Relaxed structures: Pb2Si3Ge5

The amount of P in Pb2Si3Ge5 was varied, by putting it in place of one Ge atom (site 1 of 3) in cells of 50, 20 and 10 atoms. In each cell the atoms and the lattice relaxed.

P substituting for Ge (site 1 of 3) in Pb2Si3Ge5 (I-4m2), 4% P, relaxed in PBEsol:
50
Lattice="8.1874 -4.0955 0 4.0936 8.1907 0 -2.0469 6.1431 14.8058" pbc="T T T"
Si 8.193 -4.047 0.009
Si 4.088 -0.049 0.009
Si 4.094 4.095 0.022
Ge 2.047 0 1.325
Ge 6.145 0.025 1.3
Ge 2.04 4.133 1.317
Ge 6.148 4.058 1.317
Ge 10.229 4.071 1.3
Pb 2.03 2.061 3.022
Pb 6.157 6.13 3.022
Pb 10.234 6.143 3.001
Pb 6.127 2.035 3.06
Pb 2.061 6.155 3.06
Ge -0.011 2.042 4.743
Ge 8.198 6.148 4.743
Ge 8.187 2.048 4.755
Ge 4.07 2.053 4.755
Ge 4.117 6.137 4.755
Si 0 4.092 6.059
Si 4.094 4.095 6.068
Si 8.188 4.099 6.059
Si 4.096 8.19 6.059
Si 8.185 8.191 6.059
Ge 6.142 -0.001 7.401
Ge 2.047 4.1 7.403
Ge 6.14 4.091 7.403
Ge 2.045 8.192 7.401
Ge 6.14 8.191 7.399
Si 2.048 2.049 8.734
Si 6.136 2.04 8.747
Si 6.14 6.141 8.734
Si 2.051 6.15 8.747
Si 10.234 6.143 8.75
Ge 0 6.143 10.045
Ge 4.08 2.064 10.056
Ge 4.107 6.126 10.056
Ge 8.175 6.133 10.053
Ge 4.106 10.249 10.053
Pb -0.031 4.103 11.761
Pb 4.094 4.095 11.783
Pb 0.031 8.183 11.761
Pb 4.059 8.189 11.78
Pb 8.222 8.193 11.78
Ge 2.024 4.036 13.478
Ge 6.164 4.154 13.478
Ge 2.044 8.171 13.534
P 6.14 8.191 13.487
Ge 2.05 12.306 13.534
Si 6.145 6.232 14.782
Si 6.136 10.149 14.782

P substituting for Ge (site 1 of 3) in Pb2Si3Ge5 (I-4m2), 10% P, relaxed in PBEsol:
20
Lattice="4.0799 -4.1288 0 4.0755 4.1244 0 -2.04 2.0644 14.6892" pbc="T T T"
Ge 2.039 -0.001 1.274
Ge 6.117 -0.003 1.275
Pb 2.086 2.064 2.983
Pb 6.067 2.058 2.983
Ge 4.079 -2.066 4.671
Ge 4.077 2.061 4.755
Si 0.002 0.02 6.004
Si 4.076 -0.022 6.004
Ge 2.037 4.125 7.342
Ge 2.039 -0.001 7.363
Si 6.11 2.045 8.678
Si 2.043 2.077 8.678
Ge -0.001 2.063 9.982
Ge 4.077 2.061 9.993
Pb 4.127 -0.005 11.697
Pb 4.026 4.127 11.697
P 2.039 -0.001 13.392
Ge 2.037 4.125 13.501
Si 2.04 -1.975 14.656
Si 2.038 1.973 14.656

P substituting for Ge (site 1 of 3) in Pb2Si3Ge5 (I-4m2), 20% P, relaxed in PBEsol:
10
Lattice="0 -4.1491 0 -4.0944 0 0 2.0472 -2.0746 -14.4379" pbc="T T T"
Ge 0 -2.075 -13.226
Pb 0 -4.149 -11.525
Ge -2.047 -4.149 -9.81
Si -2.047 -2.075 -8.537
Ge 0 -2.075 -7.203
Si 0 -4.149 -5.898
Ge -2.047 -4.149 -4.611
Pb -2.047 -2.075 -2.902
P 0 -2.075 -1.182
Si 0 -4.149 -0.078
